Relaxed structures: Rh5Pd

Films of Rh5Pd were cut with (110) or (101) faces. Each has the bulk's composition, and bare surfaces. Indices refer to the conventional cell of the ordered crystal (P4/mmm). On the cubic axes of the simpler crystal in which Rh and Pd aren't told apart, (110) is of the type {100} and (101) is of the type {331}. The in-plane lattice was held at the bulk's, and all atoms relaxed.

The (101) surface of Rh5Pd (P4/mmm), 10.4 Å film, relaxed in r2SCAN:
24
Lattice="11.7897 0 0 0 2.6977 0 0 0 22.58" pbc="T T F"
Rh 7.473 0 6.638
Rh 1.489 1.349 6.629
Pd 5.259 1.349 7.302
Rh 11.182 0 7.435
Rh 3.092 0 8.152
Rh 9.072 1.349 8.193
Rh 6.898 0 9.128
Rh 0.937 1.349 9.134
Rh 10.521 0 10.01
Pd 4.629 1.349 9.965
Rh 2.425 0 10.856
Rh 8.375 1.349 10.87
Rh 6.275 0 11.724
Rh 0.325 1.349 11.71
Rh 9.969 0 12.57
Pd 4.07 1.349 12.615
Rh 7.762 1.349 13.446
Rh 1.802 0 13.452
Rh 5.607 0 14.428
Rh 11.418 1.349 14.387
Rh 9.308 0 15.145
Pd 3.44 1.349 15.278
Rh 1.227 0 15.942
Rh 7.211 1.349 15.951

The (101) surface of Rh5Pd (P4/mmm), 10.4 Å film, relaxed in PBEsol:
24
Lattice="11.7169 0 0 0 2.6827 0 0 0 22.58" pbc="T T F"
Rh 1.477 1.341 6.647
Rh 7.416 0 6.656
Pd 5.226 1.341 7.332
Rh 11.111 0 7.454
Rh 3.07 0 8.174
Rh 9.004 1.341 8.213
Rh 6.845 0 9.14
Rh 0.93 1.341 9.148
Rh 10.459 0 10.014
Pd 4.603 1.341 9.974
Rh 2.416 0 10.858
Rh 8.324 1.341 10.867
Rh 6.23 0 11.722
Rh 0.322 1.341 11.713
Rh 9.903 0 12.566
Pd 4.043 1.341 12.606
Rh 1.801 0 13.44
Rh 7.716 1.341 13.432
Rh 5.576 0 14.406
Rh 11.358 1.341 14.367
Rh 9.252 0 15.126
Pd 3.42 1.341 15.248
Rh 1.229 0 15.924
Rh 7.169 1.341 15.933
